Hexagonal Y3In2Ga3 from first principles

Y3In2Ga3 was built from Sc3In2Ga3 (P-6m2; itself made from InGa3 by substitution) by replacing Sc by Y.

LDA: plane-wave DFT (GPAW), gave the structure
PET-OMat-S: machine-learned potential, relaxed for itself

Computing times, on virtual CPUs of a shared server
Method | k-points | One run
LDA (GPAW) | 8×8×9 | 3.1 min on 2 CPUs
PET-OMat-S | n/a | under 1 s on 1 CPU
One run is the wall time to compute the 8-atom cell from scratch, at fixed geometry with those k-points, plus any analysis of its bands, orbitals and charges, which differs between methods.

A machine-learned potential finds that this structure, once disturbed, distorts and gains at least 123 meV per atom. The density of states is a broadened average over interpolated bands, and can be 20% or more from the value at the Fermi level itself.

Hexagonal, P-6m2 (No. 187), with a = 6.651 Å, c = 4.774 Å
Y 3j (0.1649, 0.3298, 0)
Ga 3k (0.3015, 0.1508, 1/2)
In 1e (2/3, 1/3, 0), 1d (1/3, 2/3, 1/2)

Formation energy (eV/atom): LDA gives −0.334, PET-OMat-S gives −0.321
Volume per atom (Å³): LDA gives 22.86, PET-OMat-S gives 25.16
Bulk modulus (GPa): PET-OMat-S gives 48
Density of states at E_F (states/eV per atom): LDA gives 0.88

It has no band gap in LDA.

At 0 K, PET-OMat-S finds it unstable, with imaginary vibration at the zone centre (down to 37i cm⁻¹).